Relaxed structures: Ga6AlN3P4

One point defect at a time was put into Ga6AlN3P4: N vacancy (site 2 of 3); N-on-P antisite (site 2 of 4). The perfect cell has 56 atoms. Its lattice was held, and the atoms relaxed.

Ga6AlN3P4 (R3m), relaxed in r2SCAN+D4:
{"group": "R3m", "cell": {"a": 3.563, "c": 61.351}, "sites": [["Al", "3a", 0, 0, 0.4221], ["Ga", "3a", 0, 0, 0.0089], ["Ga", "3a", 0, 0, 0.1423], ["Ga", "3a", 0, 0, 0.2891], ["Ga", "3a", 0, 0, 0.5695], ["Ga", "3a", 0, 0, 0.7159], ["Ga", "3a", 0, 0, 0.8497], ["N", "3a", 0, 0, 0.3915], ["N", "3a", 0, 0, 0.6844], ["N", "3a", 0, 0, 0.8181], ["P", "3a", 0, 0, 0.1044], ["P", "3a", 0, 0, 0.2513], ["P", "3a", 0, 0, 0.5318], ["P", "3a", 0, 0, 0.9708]]}

A neutral N vacancy (site 2 of 3) in Ga6AlN3P4 (R3m), 56-atom cell, relaxed in r2SCAN:
{"group": "R3m", "cell": {"a": 7.156, "c": 61.539}, "sites": [["Al", "3a", 0, 0, 0.9165], ["Al", "9b", 0.0017, 0.5008, 0.9225], ["Ga", "3a", 0, 0, 0.0696], ["Ga", "3a", 0, 0, 0.2162], ["Ga", "3a", 0, 0, 0.3488], ["Ga", "3a", 0, 0, 0.5093], ["Ga", "3a", 0, 0, 0.6421], ["Ga", "3a", 0, 0, 0.7894], ["Ga", "9b", 0.0005, 0.5003, 0.0694], ["Ga", "9b", 0.0009, 0.5005, 0.5098], ["Ga", "9b", 0.001, 0.5005, 0.7895], ["Ga", "9b", 0.0033, 0.5017, 0.6414], ["Ga", "9b", 0.0189, 0.5094, 0.217], ["Ga", "9b", 0.1669, 0.3338, 0.6828], ["N", "3a", 0, 0, 0.1848], ["N", "3a", 0, 0, 0.3173], ["N", "9b", 0.167, 0.334, 0.6513], ["N", "9b", 0.1673, 0.3346, 0.2252], ["N", "9b", 0.1674, 0.3348, 0.5186], ["P", "3a", 0, 0, 0.0318], ["P", "3a", 0, 0, 0.471], ["P", "3a", 0, 0, 0.6045], ["P", "3a", 0, 0, 0.7513], ["P", "9b", 0.0007, 0.5003, 0.4713], ["P", "9b", 0.0011, 0.5005, 0.0316], ["P", "9b", 0.0115, 0.5057, 0.6034], ["P", "9b", 0.1667, 0.3334, 0.0848]]}

A neutral N vacancy (site 2 of 3) in Ga6AlN3P4 (R3m), 56-atom cell, relaxed in PBEsol:
{"group": "R3m", "cell": {"a": 7.134, "c": 61.598}, "sites": [["Al", "3a", 0, 0, 0.5857], ["Al", "9b", 0.1685, 0.337, 0.9112], ["Ga", "3a", 0, 0, 0.1512], ["Ga", "3a", 0, 0, 0.2838], ["Ga", "3a", 0, 0, 0.4304], ["Ga", "3a", 0, 0, 0.7107], ["Ga", "3a", 0, 0, 0.8576], ["Ga", "3a", 0, 0, 0.9904], ["Ga", "9b", 0.0005, 0.5002, 0.1505], ["Ga", "9b", 0.1671, 0.3341, 0.7639], ["Ga", "9b", 0.1671, 0.3341, 0.0438], ["Ga", "9b", 0.1671, 0.3343, 0.3234], ["Ga", "9b", 0.1683, 0.3367, 0.1917], ["Ga", "9b", 0.1744, 0.3488, 0.6162], ["N", "3a", 0, 0, 0.1829], ["N", "3a", 0, 0, 0.3153], ["N", "9b", 0.0004, 0.5002, 0.182], ["N", "9b", 0.0015, 0.5008, 0.3147], ["N", "9b", 0.1669, 0.3338, 0.9417], ["P", "3a", 0, 0, 0.0288], ["P", "3a", 0, 0, 0.468], ["P", "3a", 0, 0, 0.7486], ["P", "3a", 0, 0, 0.8953], ["P", "9b", 0.0001, 0.5, 0.7484], ["P", "9b", 0.1671, 0.3342, 0.3619], ["P", "9b", 0.1673, 0.3347, 0.8017], ["P", "9b", 0.1755, 0.3511, 0.2298]]}

A neutral N vacancy (site 2 of 3) in Ga6AlN3P4 (R3m), 56-atom cell, relaxed in r2SCAN+D4:
{"group": "R3m", "cell": {"a": 7.126, "c": 61.351}, "sites": [["Al", "3a", 0, 0, 0.0838], ["Al", "9b", 0.1677, 0.3353, 0.4109], ["Ga", "3a", 0, 0, 0.2106], ["Ga", "3a", 0, 0, 0.3579], ["Ga", "3a", 0, 0, 0.4906], ["Ga", "3a", 0, 0, 0.6512], ["Ga", "3a", 0, 0, 0.7838], ["Ga", "3a", 0, 0, 0.9304], ["Ga", "9b", 0.0005, 0.5003, 0.6506], ["Ga", "9b", 0.167, 0.334, 0.2639], ["Ga", "9b", 0.1671, 0.3342, 0.8235], ["Ga", "9b", 0.1671, 0.3343, 0.5438], ["Ga", "9b", 0.1684, 0.3368, 0.6919], ["Ga", "9b", 0.1758, 0.3516, 0.1163], ["N", "3a", 0, 0, 0.6829], ["N", "3a", 0, 0, 0.8152], ["N", "9b", 0.0007, 0.5003, 0.6821], ["N", "9b", 0.0008, 0.5004, 0.1082], ["N", "9b", 0.0017, 0.5008, 0.8147], ["P", "3a", 0, 0, 0.2487], ["P", "3a", 0, 0, 0.3955], ["P", "3a", 0, 0, 0.5289], ["P", "3a", 0, 0, 0.9681], ["P", "9b", 0.0001, 0.5001, 0.2484], ["P", "9b", 0.167, 0.3341, 0.862], ["P", "9b", 0.1673, 0.3345, 0.3017], ["P", "9b", 0.1729, 0.3458, 0.7299]]}

A neutral N-on-P antisite (site 2 of 4) in Ga6AlN3P4 (R3m), 56-atom cell, relaxed in r2SCAN:
{"group": "R3m", "cell": {"a": 7.156, "c": 61.539}, "sites": [["Al", "3a", 0, 0, 0.9224], ["Al", "9b", 0.0012, 0.5006, 0.922], ["Ga", "3a", 0, 0, 0.0698], ["Ga", "3a", 0, 0, 0.2149], ["Ga", "3a", 0, 0, 0.3519], ["Ga", "3a", 0, 0, 0.5084], ["Ga", "3a", 0, 0, 0.6423], ["Ga", "3a", 0, 0, 0.7834], ["Ga", "9b", 0.0022, 0.5011, 0.3502], ["Ga", "9b", 0.0027, 0.5013, 0.7891], ["Ga", "9b", 0.0049, 0.5024, 0.5078], ["Ga", "9b", 0.1671, 0.3342, 0.5489], ["Ga", "9b", 0.1672, 0.3345, 0.9762], ["Ga", "9b", 0.1828, 0.3656, 0.405], ["N", "3a", 0, 0, 0.1831], ["N", "3a", 0, 0, 0.3198], ["N", "3a", 0, 0, 0.7504], ["N", "3a", 0, 0, 0.8916], ["N", "9b", 0.0011, 0.5006, 0.8912], ["N", "9b", 0.0012, 0.5006, 0.3186], ["N", "9b", 0.1672, 0.3345, 0.5173], ["P", "3a", 0, 0, 0.0319], ["P", "3a", 0, 0, 0.4704], ["P", "3a", 0, 0, 0.6042], ["P", "9b", 0.0119, 0.506, 0.4692], ["P", "9b", 0.1672, 0.3343, 0.0847], ["P", "9b", 0.1672, 0.3343, 0.9381], ["P", "9b", 0.1695, 0.339, 0.3667]]}

A neutral N-on-P antisite (site 2 of 4) in Ga6AlN3P4 (R3m), 56-atom cell, relaxed in PBEsol:
{"group": "R3m", "cell": {"a": 7.134, "c": 61.598}, "sites": [["Al", "3a", 0, 0, 0.0777], ["Al", "9b", 0.1674, 0.3347, 0.4115], ["Ga", "3a", 0, 0, 0.2169], ["Ga", "3a", 0, 0, 0.3576], ["Ga", "3a", 0, 0, 0.4915], ["Ga", "3a", 0, 0, 0.6482], ["Ga", "3a", 0, 0, 0.7851], ["Ga", "3a", 0, 0, 0.9302], ["Ga", "9b", 0.0008, 0.5004, 0.7845], ["Ga", "9b", 0.0013, 0.5006, 0.357], ["Ga", "9b", 0.0325, 0.5163, 0.9283], ["Ga", "9b", 0.1679, 0.3358, 0.9833], ["Ga", "9b", 0.1683, 0.3366, 0.5442], ["Ga", "9b", 0.1691, 0.3381, 0.8254], ["N", "3a", 0, 0, 0.1085], ["N", "3a", 0, 0, 0.2497], ["N", "3a", 0, 0, 0.6802], ["N", "3a", 0, 0, 0.817], ["N", "9b", 0.001, 0.5005, 0.816], ["N", "9b", 0.1673, 0.3345, 0.4422], ["N", "9b", 0.1673, 0.3346, 0.0148], ["P", "3a", 0, 0, 0.3957], ["P", "3a", 0, 0, 0.5295], ["P", "3a", 0, 0, 0.968], ["P", "9b", 0.001, 0.5005, 0.3951], ["P", "9b", 0.0012, 0.5006, 0.2485], ["P", "9b", 0.0057, 0.5028, 0.9665], ["P", "9b", 0.1735, 0.347, 0.864]]}

A neutral N-on-P antisite (site 2 of 4) in Ga6AlN3P4 (R3m), 56-atom cell, relaxed in r2SCAN+D4:
{"group": "R3m", "cell": {"a": 7.126, "c": 61.351}, "sites": [["Al", "3a", 0, 0, 0.0776], ["Al", "9b", 0.1673, 0.3346, 0.4114], ["Ga", "3a", 0, 0, 0.2167], ["Ga", "3a", 0, 0, 0.3577], ["Ga", "3a", 0, 0, 0.4916], ["Ga", "3a", 0, 0, 0.6481], ["Ga", "3a", 0, 0, 0.7851], ["Ga", "3a", 0, 0, 0.9302], ["Ga", "9b", 0.0009, 0.5005, 0.7844], ["Ga", "9b", 0.0012, 0.5006, 0.3571], ["Ga", "9b", 0.0324, 0.5162, 0.9283], ["Ga", "9b", 0.1679, 0.3357, 0.9832], ["Ga", "9b", 0.168, 0.3361, 0.5442], ["Ga", "9b", 0.1691, 0.3381, 0.8255], ["N", "3a", 0, 0, 0.1084], ["N", "3a", 0, 0, 0.2496], ["N", "3a", 0, 0, 0.6802], ["N", "3a", 0, 0, 0.8169], ["N", "9b", 0.0011, 0.5006, 0.816], ["N", "9b", 0.1673, 0.3345, 0.4422], ["N", "9b", 0.1673, 0.3346, 0.0148], ["P", "3a", 0, 0, 0.3958], ["P", "3a", 0, 0, 0.5295], ["P", "3a", 0, 0, 0.9681], ["P", "9b", 0.001, 0.5005, 0.3952], ["P", "9b", 0.001, 0.5005, 0.2486], ["P", "9b", 0.0056, 0.5028, 0.9666], ["P", "9b", 0.1728, 0.3455, 0.8641]]}
